Relaxed structures: V3W

One point defect at a time was put into V3W: W vacancy; V-on-W antisite. The perfect cell has 32 atoms. Its lattice was held, and the atoms relaxed.

V3W (P4/mmm), relaxed in r2SCAN:
{"group": "P4/mmm", "cell": {"a": 4.283, "c": 3.031}, "sites": [["V", "1a", 0, 0, 0], ["V", "2e", 0, 0.5, 0.5], ["W", "1c", 0.5, 0.5, 0]]}

V3W (P4/mmm), relaxed in r2SCAN+SOC:
{"group": "P4/mmm", "cell": {"a": 4.281, "c": 3.031}, "sites": [["V", "1a", 0, 0, 0], ["V", "2e", 0, 0.5, 0.5], ["W", "1c", 0.5, 0.5, 0]]}

A neutral W vacancy in V3W (P4/mmm), 32-atom cell, relaxed in r2SCAN:
{"group": "I4/mmm", "cell": {"a": 8.566, "c": 12.124}, "sites": [["V", "8f", 0.25, 0.25, 0.25], ["V", "8h", 0.2428, 0.2428, 0.5], ["V", "16n", 0, 0.2402, 0.1183], ["V", "16n", 0, 0.253, 0.3721], ["W", "2b", 0, 0, 0.5], ["W", "4c", 0, 0.5, 0], ["W", "4d", 0, 0.5, 0.25], ["W", "4e", 0, 0, 0.2506]]}

A neutral W vacancy in V3W (P4/mmm), 32-atom cell, relaxed in PBEsol:
{"group": "I4/mmm", "cell": {"a": 8.511, "c": 12.03}, "sites": [["V", "8f", 0.25, 0.25, 0.25], ["V", "8h", 0.2447, 0.2447, 0], ["V", "16n", 0, 0.242, 0.3803], ["V", "16n", 0, 0.2525, 0.1273], ["W", "2a", 0, 0, 0], ["W", "4c", 0, 0.5, 0], ["W", "4d", 0, 0.5, 0.25], ["W", "4e", 0, 0, 0.2501]]}

A neutral W vacancy in V3W (P4/mmm), 32-atom cell, relaxed in r2SCAN+SOC:
{"group": "I4/mmm", "cell": {"a": 8.562, "c": 12.126}, "sites": [["V", "8f", 0.25, 0.25, 0.25], ["V", "8h", 0.2427, 0.2427, 0.5], ["V", "16n", 0, 0.24, 0.1182], ["V", "16n", 0, 0.2531, 0.3721], ["W", "2b", 0, 0, 0.5], ["W", "4c", 0, 0.5, 0], ["W", "4d", 0, 0.5, 0.25], ["W", "4e", 0, 0, 0.2507]]}

A neutral V-on-W antisite in V3W (P4/mmm), 32-atom cell, relaxed in r2SCAN:
{"group": "I4/mmm", "cell": {"a": 8.566, "c": 12.124}, "sites": [["V", "2a", 0, 0, 0], ["V", "8f", 0.25, 0.25, 0.25], ["V", "8h", 0.2468, 0.2468, 0], ["V", "16n", 0, 0.2483, 0.1244], ["V", "16n", 0, 0.2505, 0.375], ["W", "2b", 0, 0, 0.5], ["W", "4c", 0, 0.5, 0], ["W", "4d", 0, 0.5, 0.25], ["W", "4e", 0, 0, 0.2484]]}

A neutral V-on-W antisite in V3W (P4/mmm), 32-atom cell, relaxed in PBEsol:
{"group": "I4/mmm", "cell": {"a": 8.511, "c": 12.03}, "sites": [["V", "2b", 0, 0, 0.5], ["V", "8f", 0.25, 0.25, 0.25], ["V", "8h", 0.2474, 0.2474, 0.5], ["V", "16n", 0, 0.2484, 0.3758], ["V", "16n", 0, 0.2503, 0.1251], ["W", "2a", 0, 0, 0], ["W", "4c", 0, 0.5, 0], ["W", "4d", 0, 0.5, 0.25], ["W", "4e", 0, 0, 0.2516]]}

A neutral V-on-W antisite in V3W (P4/mmm), 32-atom cell, relaxed in r2SCAN+SOC:
{"group": "I4/mmm", "cell": {"a": 8.562, "c": 12.126}, "sites": [["V", "2a", 0, 0, 0], ["V", "8f", 0.25, 0.25, 0.25], ["V", "8h", 0.2469, 0.2469, 0], ["V", "16n", 0, 0.2483, 0.1244], ["V", "16n", 0, 0.2504, 0.375], ["W", "2b", 0, 0, 0.5], ["W", "4c", 0, 0.5, 0], ["W", "4d", 0, 0.5, 0.25], ["W", "4e", 0, 0, 0.2485]]}
